Trigonal Pd4Tl3 from first principles

This crystal was modelled from Pd4In3 (R-3) by replacing In by Tl.

How was it computed?
Structure relaxed by r2SCAN in a DFT program. Relaxed separately: the hybrid HSE06 and PBEsol.

Computing times, on virtual CPUs of a shared Intel Xeon server
Method | k-points | One run
r2SCAN | 6×6×6 | 3.2 min on 2 CPUs
PBEsol | 6×6×6 | 4.2 min on 1 CPU
r2SCAN+SOC | 6×6×6 | 1.9 min on 16 CPUs
HSE06 | 6×6×6 | 3 min on 16 CPUs
PBEsol+DMFT (w2dynamics) | 6×6×6 | not given
One run is the wall time to compute the 14-atom cell from scratch, at fixed geometry with those k-points, plus any analysis of its bands, orbitals and charges, which differs between methods. DMFT's k-points and times are for primitive cells, which can have fewer atoms, and one run covers its bands and all the iterations of its loop.

r2SCAN: This metal's shear constants change too much with the k-mesh or smearing to give. HSE06 tends to make a metal's bands too wide and its moments too large, so a GGA is often nearer to measurement. The density of states is a broadened average over interpolated bands, and can be 20% or more from the value at the Fermi level itself.

Where are the atoms?
{"space_group": "R-3 (No. 148, hexagonal axes)", "abc_angstrom": [12.7, 12.7, 5.66], "angles": [90, 90, 120], "sites": [["Pd", "3a", 0, 0, 0], ["Pd", "3b", 0, 0, 0.5], ["Pd", "18f", 0.4462, 0.0872, 0.0645], ["Tl", "18f", 0.2075, 0.0238, 0.236]]}

What does the calculation predict?
Property | Method and value
Formation energy (eV/atom) | r2SCAN gives −0.205, HSE06 gives −0.360, PBEsol gives −0.181
Volume per atom (Å³) | r2SCAN gives 18.82, HSE06 gives 18.72, PBEsol gives 18.19
Bulk modulus (GPa) | r2SCAN gives 97, PBEsol gives 110
Density of states within 0.4 eV of E_F (states/eV per atom) | r2SCAN gives 0.36, HSE06 gives 0.29, PBEsol gives 0.39
Shear modulus (GPa) | PBEsol gives 24
Debye temperature from elasticity (K) | PBEsol gives 172

It has no band gap in r2SCAN. It has none in HSE06 either. Dynamical mean-field theory (PBEsol+DMFT in w2dynamics; U = 5.1 eV and J = 0.7 eV on Pd d) describes the paramagnet at 600 K. Such results depend on U and J. The paramagnet is a Fermi liquid. It has a mass enhancement of 1.0 and no large unscreened d moment.

What is known of its stability?
At 0 K, PBEsol finds no imaginary vibration at the zone centre.